Relaxed structures: IrAg

In IrAg, a fraction x of the Ir atoms was replaced by Pt. Every composition used one cell of 8 atoms with 4 of these sites, and the atoms and the lattice relaxed.

IrPtAg2 (Pmm2), spin-polarized, relaxed in PBE (VASP):
{"group": "Pmm2", "cell": {"a": 2.758, "b": 4.849, "c": 4.839}, "sites": [["Ag", "1b", 0, 0.5, 0.1693], ["Ag", "1d", 0.5, 0.5, 0.6653], ["Ir", "1c", 0.5, 0, 0.3315], ["Pt", "1a", 0, 0, 0.8338]]}

PtAg (P-6m2), relaxed in PBE (VASP):
{"group": "P-6m2", "cell": {"a": 2.811, "c": 4.808}, "sites": [["Ag", "1d", "1/3", "2/3", 0.5], ["Pt", "1e", "2/3", "1/3", 0]]}
